Relaxed structures: Nb4W3

In Nb4W3, one Nb atom in 16 (next to 5 Nb and 3 W) was replaced by Mo or Ta. All runs used one cell of 28 atoms, in which the atoms and the lattice relaxed.

Nb4W3 (R-3m), relaxed in r2SCAN:
{"group": "R-3m", "cell": {"a": 4.575, "c": 19.582}, "sites": [["Nb", "6c", 0, 0, 0.285], ["Nb", "6c", 0, 0, 0.4295], ["W", "3a", 0, 0, 0], ["W", "6c", 0, 0, 0.1424]]}

Nb4W3 (R-3m), relaxed in PBEsol:
{"group": "R-3m", "cell": {"a": 4.543, "c": 19.448}, "sites": [["Nb", "6c", 0, 0, 0.2851], ["Nb", "6c", 0, 0, 0.4294], ["W", "3a", 0, 0, 0], ["W", "6c", 0, 0, 0.1425]]}

Nb4W3 (R-3m), relaxed in HSE06:
{"group": "R-3m", "cell": {"a": 4.56, "c": 19.532}, "sites": [["Nb", "6c", 0, 0, 0.2851], ["Nb", "6c", 0, 0, 0.4296], ["W", "3a", 0, 0, 0], ["W", "6c", 0, 0, 0.1423]]}

Nb4W3 (R-3m), relaxed in HSE12s:
{"group": "R-3m", "cell": {"a": 4.558, "c": 19.514}, "sites": [["Nb", "6c", 0, 0, 0.2852], ["Nb", "6c", 0, 0, 0.4296], ["W", "3a", 0, 0, 0], ["W", "6c", 0, 0, 0.1424]]}

Mo substituting for Nb (next to 5 Nb and 3 W) in Nb4W3 (R-3m), 1 in 16, relaxed in r2SCAN:
{"group": "R3m", "cell": {"a": 9.136, "c": 19.56}, "sites": [["Mo", "3a", 0, 0, 0.0704], ["Nb", "3a", 0, 0, 0.2134], ["Nb", "3a", 0, 0, 0.7848], ["Nb", "3a", 0, 0, 0.9311], ["Nb", "9b", 0.0002, 0.5001, 0.2148], ["Nb", "9b", 0.0026, 0.5013, 0.7847], ["Nb", "9b", 0.1667, 0.3334, 0.4038], ["Nb", "9b", 0.1669, 0.3338, 0.263], ["W", "3a", 0, 0, 0.3577], ["W", "3a", 0, 0, 0.4999], ["W", "3a", 0, 0, 0.6424], ["W", "9b", 0.0005, 0.5003, 0.5001], ["W", "9b", 0.167, 0.334, 0.9758], ["W", "9b", 0.168, 0.3361, 0.6912]]}

Mo substituting for Nb (next to 5 Nb and 3 W) in Nb4W3 (R-3m), 1 in 16, relaxed in PBEsol:
{"group": "R3m", "cell": {"a": 9.076, "c": 19.42}, "sites": [["Mo", "3a", 0, 0, 0.0705], ["Nb", "3a", 0, 0, 0.2136], ["Nb", "3a", 0, 0, 0.7848], ["Nb", "3a", 0, 0, 0.9307], ["Nb", "9b", 0.0001, 0.5, 0.2147], ["Nb", "9b", 0.0024, 0.5012, 0.7848], ["Nb", "9b", 0.1667, 0.3334, 0.4039], ["Nb", "9b", 0.1668, 0.3336, 0.2629], ["W", "3a", 0, 0, 0.3577], ["W", "3a", 0, 0, 0.5], ["W", "3a", 0, 0, 0.6425], ["W", "9b", 0.0003, 0.5001, 0.5001], ["W", "9b", 0.1668, 0.3337, 0.9759], ["W", "9b", 0.1679, 0.3359, 0.6911]]}

Mo substituting for Nb (next to 5 Nb and 3 W) in Nb4W3 (R-3m), 1 in 16, relaxed in HSE06:
{"group": "R3m", "cell": {"a": 9.1, "c": 19.522}, "sites": [["Mo", "3a", 0, 0, 0.0705], ["Nb", "3a", 0, 0, 0.213], ["Nb", "3a", 0, 0, 0.7849], ["Nb", "3a", 0, 0, 0.9316], ["Nb", "9b", 0.0004, 0.5002, 0.2146], ["Nb", "9b", 0.0029, 0.5014, 0.7848], ["Nb", "9b", 0.1668, 0.3335, 0.4037], ["Nb", "9b", 0.1671, 0.3341, 0.2631], ["W", "3a", 0, 0, 0.3576], ["W", "3a", 0, 0, 0.4999], ["W", "3a", 0, 0, 0.6424], ["W", "9b", 0.001, 0.5005, 0.5002], ["W", "9b", 0.1672, 0.3343, 0.9757], ["W", "9b", 0.1681, 0.3363, 0.6914]]}

Mo substituting for Nb (next to 5 Nb and 3 W) in Nb4W3 (R-3m), 1 in 16, relaxed in HSE12s:
{"group": "R3m", "cell": {"a": 9.09, "c": 19.524}, "sites": [["Mo", "3a", 0, 0, 0.0704], ["Nb", "3a", 0, 0, 0.2128], ["Nb", "3a", 0, 0, 0.7849], ["Nb", "3a", 0, 0, 0.9317], ["Nb", "9b", 0.0004, 0.5002, 0.2146], ["Nb", "9b", 0.003, 0.5015, 0.7847], ["Nb", "9b", 0.1668, 0.3335, 0.4037], ["Nb", "9b", 0.1671, 0.3342, 0.2631], ["W", "3a", 0, 0, 0.3576], ["W", "3a", 0, 0, 0.4999], ["W", "3a", 0, 0, 0.6424], ["W", "9b", 0.0011, 0.5005, 0.5002], ["W", "9b", 0.1672, 0.3344, 0.9757], ["W", "9b", 0.1682, 0.3365, 0.6914]]}

Ta substituting for Nb (next to 5 Nb and 3 W) in Nb4W3 (R-3m), 1 in 16, relaxed in r2SCAN (doubtful):
{"group": "R3m", "cell": {"a": 9.136, "c": 19.649}, "sites": [["Nb", "3a", 0, 0, 0.2155], ["Nb", "3a", 0, 0, 0.785], ["Nb", "3a", 0, 0, 0.9287], ["Nb", "9b", 0.0001, 0.5, 0.0704], ["Nb", "9b", 0.0004, 0.5002, 0.9297], ["Nb", "9b", 0.1668, 0.3336, 0.5482], ["Nb", "9b", 0.1671, 0.3341, 0.1186], ["Ta", "3a", 0, 0, 0.0703], ["W", "3a", 0, 0, 0.3577], ["W", "3a", 0, 0, 0.5002], ["W", "3a", 0, 0, 0.6425], ["W", "9b", 0.0001, 0.5, 0.3574], ["W", "9b", 0.0012, 0.5006, 0.6427], ["W", "9b", 0.1673, 0.3347, 0.833]]}

Ta substituting for Nb (next to 5 Nb and 3 W) in Nb4W3 (R-3m), 1 in 16, relaxed in PBEsol:
{"group": "R3m", "cell": {"a": 9.081, "c": 19.481}, "sites": [["Nb", "3a", 0, 0, 0.2154], ["Nb", "3a", 0, 0, 0.785], ["Nb", "3a", 0, 0, 0.9287], ["Nb", "9b", 0.0001, 0.5, 0.0706], ["Nb", "9b", 0.0004, 0.5002, 0.9295], ["Nb", "9b", 0.1668, 0.3336, 0.5482], ["Nb", "9b", 0.1671, 0.3341, 0.1186], ["Ta", "3a", 0, 0, 0.0704], ["W", "3a", 0, 0, 0.3576], ["W", "3a", 0, 0, 0.5002], ["W", "3a", 0, 0, 0.6425], ["W", "9b", 0.0002, 0.5001, 0.3574], ["W", "9b", 0.0009, 0.5005, 0.6427], ["W", "9b", 0.1672, 0.3344, 0.8331]]}

Ta substituting for Nb (next to 5 Nb and 3 W) in Nb4W3 (R-3m), 1 in 16, relaxed in HSE06:
{"group": "R3m", "cell": {"a": 9.095, "c": 19.648}, "sites": [["Nb", "3a", 0, 0, 0.2155], ["Nb", "3a", 0, 0, 0.7851], ["Nb", "3a", 0, 0, 0.9286], ["Nb", "9b", 0.0001, 0.5, 0.0704], ["Nb", "9b", 0.0006, 0.5003, 0.9298], ["Nb", "9b", 0.1668, 0.3336, 0.5481], ["Nb", "9b", 0.1673, 0.3346, 0.1188], ["Ta", "3a", 0, 0, 0.0702], ["W", "3a", 0, 0, 0.3577], ["W", "3a", 0, 0, 0.5002], ["W", "3a", 0, 0, 0.6425], ["W", "9b", 0.0005, 0.5002, 0.3574], ["W", "9b", 0.0014, 0.5007, 0.6427], ["W", "9b", 0.1674, 0.3349, 0.833]]}

Ta substituting for Nb (next to 5 Nb and 3 W) in Nb4W3 (R-3m), 1 in 16, relaxed in HSE12s:
{"group": "R3m", "cell": {"a": 9.089, "c": 19.634}, "sites": [["Nb", "3a", 0, 0, 0.2155], ["Nb", "3a", 0, 0, 0.7851], ["Nb", "3a", 0, 0, 0.9286], ["Nb", "9b", 0.0001, 0.5, 0.0703], ["Nb", "9b", 0.0006, 0.5003, 0.9298], ["Nb", "9b", 0.1668, 0.3336, 0.5481], ["Nb", "9b", 0.1673, 0.3346, 0.1188], ["Ta", "3a", 0, 0, 0.0702], ["W", "3a", 0, 0, 0.3576], ["W", "3a", 0, 0, 0.5002], ["W", "3a", 0, 0, 0.6425], ["W", "9b", 0.0005, 0.5003, 0.3574], ["W", "9b", 0.0014, 0.5007, 0.6427], ["W", "9b", 0.1674, 0.3348, 0.833]]}
